Relaxed structures: Rb2Ge2Cl3Br3

In Rb2Ge2Cl3Br3, every Rb atom was replaced by Na, K or Tl. Each began in the structure of Rb2Ge2Cl3Br3, and the atoms and the lattice relaxed within its symmetry.

K2Ge2Cl3Br3 (P-4m2), held on the lattice of Rb2Ge2Cl3Br3, relaxed in PBEsol (VASP):
{"group": "P-4m2", "cell": {"a": 5.311, "c": 10.629}, "sites": [["Br", "1c", 0.5, 0.5, 0.5], ["Br", "2g", 0, 0.5, 0.2417], ["Cl", "1b", 0.5, 0.5, 0], ["Cl", "2g", 0, 0.5, 0.7611], ["Ge", "2f", 0.5, 0.5, 0.2412], ["K", "1a", 0, 0, 0], ["K", "1d", 0, 0, 0.5]]}
